Relaxed structures: ScGe2SbTe5

One point defect at a time was put into ScGe2SbTe5: Te-on-Ge antisite (site 1 of 2); Ge-on-Te antisite (next to 6 Ge); H interstitial. The perfect cell has 36 atoms. Its lattice was held, and the atoms relaxed.

A neutral H interstitial in ScGe2SbTe5 (P3m1), 36-atom cell, relaxed in rev-vdW-DF2 (VASP):
37
Lattice="8.4293 0 0 -4.2146 7.3 0 0 0 17.079" pbc="T T T"
Ge 2.083 1.178 1.787
Ge 6.287 1.177 1.771
Ge -0.032 4.834 1.751
Ge 4.194 4.817 1.785
Te -0.03 2.395 3.342
Te 2.073 6.04 3.345
Te 4.187 2.39 3.359
Te -2.133 6.041 3.353
Sb 2.064 3.616 5.524
Sb 6.306 3.606 5.537
Sb -0.035 7.257 5.545
Sb 4.169 7.264 5.499
Te 2.064 1.163 7.21
Te 6.3 1.182 7.232
Te -0.032 4.813 7.247
Te 4.17 4.84 7.204
Te 4.098 2.335 10.035
Te -0.048 2.395 10.077
H 5.257 3.946 10.093
Te 2.094 6.03 10.09
Te -2.106 6.093 10.07
Sc 4.186 7.268 11.648
Sc -2.08 3.604 11.718
Sc 2.026 3.619 11.669
Sc 0.022 7.229 11.715
Te 2.088 1.172 13.426
Te 6.312 1.174 13.441
Te 4.179 4.817 13.4
Te -0.018 4.825 13.459
Ge 4.184 2.403 15.347
Ge -0.013 2.381 15.391
Ge -2.148 6.049 15.37
Ge 2.089 6.045 15.388
Te 2.085 3.607 16.964
Te 6.291 3.609 16.959
Te -0.028 7.26 16.953
Te 4.188 7.259 16.971
